Relaxed structures: Fe5Pt4Pd

Hydrostatic pressure was applied to Fe5Pt4Pd. The atoms and the lattice relaxed at each pressure.

Fe5Pt4Pd (Pmmm), at 4 GPa, spin-polarized, relaxed in PBEsol (VASP):
{"group": "Pmmm", "cell": {"a": 2.666, "b": 3.692, "c": 13.342}, "sites": [["Fe", "1a", 0, 0, 0], ["Fe", "2q", 0, 0, 0.2006], ["Fe", "2q", 0, 0, 0.3994], ["Pd", "1h", 0.5, 0.5, 0.5], ["Pt", "2t", 0.5, 0.5, 0.1002], ["Pt", "2t", 0.5, 0.5, 0.301]]}

Fe5Pt4Pd (Pmmm), at 8 GPa, spin-polarized, relaxed in PBEsol (VASP):
{"group": "Pmmm", "cell": {"a": 2.653, "b": 3.672, "c": 13.274}, "sites": [["Fe", "1a", 0, 0, 0], ["Fe", "2q", 0, 0, 0.2006], ["Fe", "2q", 0, 0, 0.3997], ["Pd", "1h", 0.5, 0.5, 0.5], ["Pt", "2t", 0.5, 0.5, 0.1002], ["Pt", "2t", 0.5, 0.5, 0.3011]]}

Fe5Pt4Pd (Pmmm), at 12 GPa, spin-polarized, relaxed in PBEsol (VASP):
{"group": "Pmmm", "cell": {"a": 2.641, "b": 3.653, "c": 13.211}, "sites": [["Fe", "1a", 0, 0, 0], ["Fe", "2q", 0, 0, 0.2007], ["Fe", "2q", 0, 0, 0.3999], ["Pd", "1h", 0.5, 0.5, 0.5], ["Pt", "2t", 0.5, 0.5, 0.1003], ["Pt", "2t", 0.5, 0.5, 0.3012]]}
